Orthorhombic Ni6Al5Pb from first principles

Ni6Al5Pb was derived from Co6Al5Si (Cmmm) by replacing Co by Ni, then replacing Si by Pb.

r2SCAN: meta-GGA DFT (our DFT code), gave the structure
HSE06: hybrid DFT (our DFT code), relaxed for itself
PBEsol: plane-wave DFT (our DFT code), relaxed for itself
MACE-MPA-0: machine-learned potential, relaxed for itself

Computing times, on virtual CPUs of a shared Intel Xeon server
Method | k-points | One run
r2SCAN (our DFT code) | 9×9×6 | 2.3 min on 1 CPU
r2SCAN (VASP) | 9×9×6 | not given
PBEsol (our DFT code) | 9×9×6 | 2.2 min on 1 CPU
MS-B86bl (VASP) | 9×9×6 | not given
r2SCAN+rVV10 (our DFT code) | 9×9×6 | 2.4 min on 1 CPU
HSE06 (our DFT code) | 9×9×6 | 2.4 min on 12 CPUs
MACE-MPA-0 | n/a | under 1 s on 1 CPU
One run is the wall time to compute the 12-atom cell from scratch, at fixed geometry with those k-points, plus any analysis of its bands, orbitals and charges, which differs between methods.

The properties listed below are for a state with no moment on Ni. HSE06 tends to make a metal's bands too wide and its moments too large, so a GGA is often nearer to measurement. The density of states is a broadened average over interpolated bands, and can be 20% or more from the value at the Fermi level itself.

The crystal is orthorhombic (Cmmm). Its primitive cell in extended XYZ format, in Å:
12
Lattice="2.0396 -6.1743 0 2.0396 6.1743 0 0 0 6.0292" pbc="T T T"
Al 2.04 0 0
Al 2.04 -4.123 0
Al 2.04 4.123 0
Al 2.04 -4.03 3.015
Al 2.04 4.03 3.015
Pb 2.04 0 3.015
Ni 0 0 1.347
Ni 0 0 4.682
Ni 2.04 -2.147 1.428
Ni 2.04 2.147 4.601
Ni 2.04 2.147 1.428
Ni 2.04 -2.147 4.601

Property | r2SCAN | HSE06 | PBEsol | MACE-MPA-0
Formation energy (eV/atom) | −0.427 | −0.502 | −0.443 | −0.412
Volume per atom (Å³) | 12.65 | 12.64 | 12.61 | 12.99
Bulk modulus (GPa) | n/a | n/a | 157 | 142
Density of states within 0.4 eV of E_F (states/eV per atom) | 0.40 | 0.27 | 0.41 | n/a
Shear modulus (GPa) | n/a | n/a | 54 | 39
Debye temperature from elasticity (K) | n/a | n/a | 382 | 329
Highest phonon at Γ (cm⁻¹) | n/a | n/a | 355 | 335

It has no band gap in r2SCAN. It has none in HSE06 either.

At 0 K, PBEsol finds no imaginary vibration at the zone centre.